Relaxed structures: Sr2CaPbTe4

A uniaxial stress strained Sr2CaPbTe4 along [001]. Positive strain is tensile. Indices refer to the conventional cell of the ordered crystal (P2/m). On the hexagonal axes of the simpler crystal in which Ca and Pb aren't told apart, [001] is of the type <10-10>. The atoms and the rest of the lattice relaxed, so that the only stress is the imposed one.

Sr2CaPbTe4 (P2/m), relaxed in BEEF-vdW (VASP):
{"group": "P2/m", "cell": {"a": 8.156, "b": 4.715, "c": 8.185, "beta": 109.46}, "sites": [["Ca", "1e", 0.5, 0.5, 0], ["Pb", "1g", 0.5, 0, 0.5], ["Sr", "1a", 0, 0, 0], ["Sr", "1f", 0, 0.5, 0.5], ["Te", "2m", 0.2595, 0, 0.7572], ["Te", "2n", 0.2566, 0.5, 0.2476]]}

Sr2CaPbTe4 (P2/m), relaxed in HSE06 (our DFT code):
{"group": "P2/m", "cell": {"a": 8.055, "b": 4.651, "c": 8.074, "beta": 109.43}, "sites": [["Ca", "1e", 0.5, 0.5, 0], ["Pb", "1g", 0.5, 0, 0.5], ["Sr", "1a", 0, 0, 0], ["Sr", "1f", 0, 0.5, 0.5], ["Te", "2m", 0.2603, 0, 0.7565], ["Te", "2n", 0.258, 0.5, 0.2492]]}

Sr2CaPbTe4 (P2/m), relaxed in LDA (SIESTA):
{"group": "P2/m", "cell": {"a": 7.875, "b": 4.548, "c": 7.9, "beta": 109.43}, "sites": [["Ca", "1e", 0.5, 0.5, 0], ["Pb", "1g", 0.5, 0, 0.5], ["Sr", "1a", 0, 0, 0], ["Sr", "1f", 0, 0.5, 0.5], ["Te", "2m", 0.2603, 0, 0.7577], ["Te", "2n", 0.2571, 0.5, 0.2475]]}

Sr2CaPbTe4 (P2/m), +0.5% uniaxial strain along [001], relaxed in r2SCAN (our DFT code):
{"group": "P2/m", "cell": {"a": 8.052, "b": 4.654, "c": 8.128, "beta": 109.46}, "sites": [["Ca", "1e", 0.5, 0.5, 0], ["Pb", "1g", 0.5, 0, 0.5], ["Sr", "1a", 0, 0, 0], ["Sr", "1f", 0, 0.5, 0.5], ["Te", "2m", 0.2604, 0, 0.7569], ["Te", "2n", 0.2578, 0.5, 0.2487]]}

Sr2CaPbTe4 (P2/m), +0.5% uniaxial strain along [001], relaxed in PBEsol (our DFT code):
{"group": "P2/m", "cell": {"a": 7.935, "b": 4.586, "c": 8.015, "beta": 109.43}, "sites": [["Ca", "1e", 0.5, 0.5, 0], ["Pb", "1g", 0.5, 0, 0.5], ["Sr", "1a", 0, 0, 0], ["Sr", "1f", 0, 0.5, 0.5], ["Te", "2m", 0.2607, 0, 0.757], ["Te", "2n", 0.2581, 0.5, 0.2488]]}

Sr2CaPbTe4 (P2/m), +0.5% uniaxial strain along [001], relaxed in BEEF-vdW (VASP):
{"group": "P2/m", "cell": {"a": 8.143, "b": 4.71, "c": 8.226, "beta": 109.49}, "sites": [["Ca", "1e", 0.5, 0.5, 0], ["Pb", "1g", 0.5, 0, 0.5], ["Sr", "1a", 0, 0, 0], ["Sr", "1f", 0, 0.5, 0.5], ["Te", "2m", 0.2595, 0, 0.7573], ["Te", "2n", 0.2565, 0.5, 0.2476]]}

Sr2CaPbTe4 (P2/m), +0.5% uniaxial strain along [001], relaxed in HSE06 (our DFT code):
{"group": "P2/m", "cell": {"a": 8.041, "b": 4.646, "c": 8.113, "beta": 109.45}, "sites": [["Ca", "1e", 0.5, 0.5, 0], ["Pb", "1g", 0.5, 0, 0.5], ["Sr", "1a", 0, 0, 0], ["Sr", "1f", 0, 0.5, 0.5], ["Te", "2m", 0.2604, 0, 0.7565], ["Te", "2n", 0.258, 0.5, 0.2492]]}

Sr2CaPbTe4 (P2/m), +0.5% uniaxial strain along [001], relaxed in LDA (SIESTA):
{"group": "P2/m", "cell": {"a": 7.858, "b": 4.544, "c": 7.939, "beta": 109.43}, "sites": [["Ca", "1e", 0.5, 0.5, 0], ["Pb", "1g", 0.5, 0, 0.5], ["Sr", "1a", 0, 0, 0], ["Sr", "1f", 0, 0.5, 0.5], ["Te", "2m", 0.2603, 0, 0.7577], ["Te", "2n", 0.2571, 0.5, 0.2475]]}

Sr2CaPbTe4 (P2/m), +1% uniaxial strain along [001], relaxed in r2SCAN (our DFT code):
{"group": "P2/m", "cell": {"a": 8.038, "b": 4.649, "c": 8.169, "beta": 109.48}, "sites": [["Ca", "1e", 0.5, 0.5, 0], ["Pb", "1g", 0.5, 0, 0.5], ["Sr", "1a", 0, 0, 0], ["Sr", "1f", 0, 0.5, 0.5], ["Te", "2m", 0.2604, 0, 0.7569], ["Te", "2n", 0.2578, 0.5, 0.2487]]}

Sr2CaPbTe4 (P2/m), +1% uniaxial strain along [001], relaxed in PBEsol (our DFT code):
{"group": "P2/m", "cell": {"a": 7.919, "b": 4.582, "c": 8.055, "beta": 109.44}, "sites": [["Ca", "1e", 0.5, 0.5, 0], ["Pb", "1g", 0.5, 0, 0.5], ["Sr", "1a", 0, 0, 0], ["Sr", "1f", 0, 0.5, 0.5], ["Te", "2m", 0.2607, 0, 0.757], ["Te", "2n", 0.2581, 0.5, 0.2488]]}

Sr2CaPbTe4 (P2/m), +1% uniaxial strain along [001], relaxed in BEEF-vdW (VASP):
{"group": "P2/m", "cell": {"a": 8.129, "b": 4.706, "c": 8.267, "beta": 109.52}, "sites": [["Ca", "1e", 0.5, 0.5, 0], ["Pb", "1g", 0.5, 0, 0.5], ["Sr", "1a", 0, 0, 0], ["Sr", "1f", 0, 0.5, 0.5], ["Te", "2m", 0.2596, 0, 0.7573], ["Te", "2n", 0.2565, 0.5, 0.2477]]}

Sr2CaPbTe4 (P2/m), +1% uniaxial strain along [001], relaxed in HSE06 (our DFT code):
{"group": "P2/m", "cell": {"a": 8.027, "b": 4.642, "c": 8.154, "beta": 109.48}, "sites": [["Ca", "1e", 0.5, 0.5, 0], ["Pb", "1g", 0.5, 0, 0.5], ["Sr", "1a", 0, 0, 0], ["Sr", "1f", 0, 0.5, 0.5], ["Te", "2m", 0.2605, 0, 0.7565], ["Te", "2n", 0.258, 0.5, 0.2492]]}

Sr2CaPbTe4 (P2/m), +1% uniaxial strain along [001], relaxed in LDA (SIESTA):
{"group": "P2/m", "cell": {"a": 7.841, "b": 4.539, "c": 7.979, "beta": 109.43}, "sites": [["Ca", "1e", 0.5, 0.5, 0], ["Pb", "1g", 0.5, 0, 0.5], ["Sr", "1a", 0, 0, 0], ["Sr", "1f", 0, 0.5, 0.5], ["Te", "2m", 0.2604, 0, 0.7577], ["Te", "2n", 0.2571, 0.5, 0.2476]]}

Sr2CaPbTe4 (P2/m), +1.5% uniaxial strain along [001], relaxed in r2SCAN (our DFT code):
{"group": "P2/m", "cell": {"a": 8.025, "b": 4.645, "c": 8.209, "beta": 109.52}, "sites": [["Ca", "1e", 0.5, 0.5, 0], ["Pb", "1g", 0.5, 0, 0.5], ["Sr", "1a", 0, 0, 0], ["Sr", "1f", 0, 0.5, 0.5], ["Te", "2m", 0.2604, 0, 0.7569], ["Te", "2n", 0.2577, 0.5, 0.2488]]}

Sr2CaPbTe4 (P2/m), +1.5% uniaxial strain along [001], relaxed in PBEsol (our DFT code):
{"group": "P2/m", "cell": {"a": 7.903, "b": 4.577, "c": 8.095, "beta": 109.46}, "sites": [["Ca", "1e", 0.5, 0.5, 0], ["Pb", "1g", 0.5, 0, 0.5], ["Sr", "1a", 0, 0, 0], ["Sr", "1f", 0, 0.5, 0.5], ["Te", "2m", 0.2608, 0, 0.757], ["Te", "2n", 0.2581, 0.5, 0.2488]]}

Sr2CaPbTe4 (P2/m), +1.5% uniaxial strain along [001], relaxed in BEEF-vdW (VASP):
{"group": "P2/m", "cell": {"a": 8.116, "b": 4.701, "c": 8.308, "beta": 109.55}, "sites": [["Ca", "1e", 0.5, 0.5, 0], ["Pb", "1g", 0.5, 0, 0.5], ["Sr", "1a", 0, 0, 0], ["Sr", "1f", 0, 0.5, 0.5], ["Te", "2m", 0.2596, 0, 0.7573], ["Te", "2n", 0.2565, 0.5, 0.2477]]}

Sr2CaPbTe4 (P2/m), +1.5% uniaxial strain along [001], relaxed in HSE06 (our DFT code):
{"group": "P2/m", "cell": {"a": 8.014, "b": 4.637, "c": 8.194, "beta": 109.51}, "sites": [["Ca", "1e", 0.5, 0.5, 0], ["Pb", "1g", 0.5, 0, 0.5], ["Sr", "1a", 0, 0, 0], ["Sr", "1f", 0, 0.5, 0.5], ["Te", "2m", 0.2605, 0, 0.7565], ["Te", "2n", 0.258, 0.5, 0.2493]]}

Sr2CaPbTe4 (P2/m), +1.5% uniaxial strain along [001], relaxed in LDA (SIESTA):
{"group": "P2/m", "cell": {"a": 7.824, "b": 4.535, "c": 8.018, "beta": 109.45}, "sites": [["Ca", "1e", 0.5, 0.5, 0], ["Pb", "1g", 0.5, 0, 0.5], ["Sr", "1a", 0, 0, 0], ["Sr", "1f", 0, 0.5, 0.5], ["Te", "2m", 0.2604, 0, 0.7577], ["Te", "2n", 0.2571, 0.5, 0.2476]]}

Sr2CaPbTe4 (P2/m), +1.5% uniaxial strain along [001], other dimensions held, relaxed in r2SCAN (our DFT code):
{"group": "P2/m", "cell": {"a": 8.079, "b": 4.659, "c": 8.209, "beta": 109.71}, "sites": [["Ca", "1e", 0.5, 0.5, 0], ["Pb", "1g", 0.5, 0, 0.5], ["Sr", "1a", 0, 0, 0], ["Sr", "1f", 0, 0.5, 0.5], ["Te", "2m", 0.2605, 0, 0.7568], ["Te", "2n", 0.2577, 0.5, 0.2488]]}

Sr2CaPbTe4 (P2/m), +1.5% uniaxial strain along [001], other dimensions held, relaxed in PBEsol (our DFT code):
{"group": "P2/m", "cell": {"a": 7.964, "b": 4.591, "c": 8.095, "beta": 109.7}, "sites": [["Ca", "1e", 0.5, 0.5, 0], ["Pb", "1g", 0.5, 0, 0.5], ["Sr", "1a", 0, 0, 0], ["Sr", "1f", 0, 0.5, 0.5], ["Te", "2m", 0.2609, 0, 0.7569], ["Te", "2n", 0.258, 0.5, 0.2489]]}

Sr2CaPbTe4 (P2/m), +1.5% uniaxial strain along [001], other dimensions held, relaxed in BEEF-vdW (VASP):
{"group": "P2/m", "cell": {"a": 8.17, "b": 4.715, "c": 8.308, "beta": 109.73}, "sites": [["Ca", "1e", 0.5, 0.5, 0], ["Pb", "1g", 0.5, 0, 0.5], ["Sr", "1a", 0, 0, 0], ["Sr", "1f", 0, 0.5, 0.5], ["Te", "2m", 0.2597, 0, 0.7572], ["Te", "2n", 0.2564, 0.5, 0.2477]]}

Sr2CaPbTe4 (P2/m), +1.5% uniaxial strain along [001], other dimensions held, relaxed in HSE06 (our DFT code):
{"group": "P2/m", "cell": {"a": 8.069, "b": 4.651, "c": 8.194, "beta": 109.7}, "sites": [["Ca", "1e", 0.5, 0.5, 0], ["Pb", "1g", 0.5, 0, 0.5], ["Sr", "1a", 0, 0, 0], ["Sr", "1f", 0, 0.5, 0.5], ["Te", "2m", 0.2606, 0, 0.7564], ["Te", "2n", 0.2579, 0.5, 0.2493]]}

Sr2CaPbTe4 (P2/m), +1.5% uniaxial strain along [001], other dimensions held, relaxed in LDA (SIESTA):
{"group": "P2/m", "cell": {"a": 7.888, "b": 4.549, "c": 8.018, "beta": 109.7}, "sites": [["Ca", "1e", 0.5, 0.5, 0], ["Pb", "1g", 0.5, 0, 0.5], ["Sr", "1a", 0, 0, 0], ["Sr", "1f", 0, 0.5, 0.5], ["Te", "2m", 0.2605, 0, 0.7576], ["Te", "2n", 0.257, 0.5, 0.2476]]}
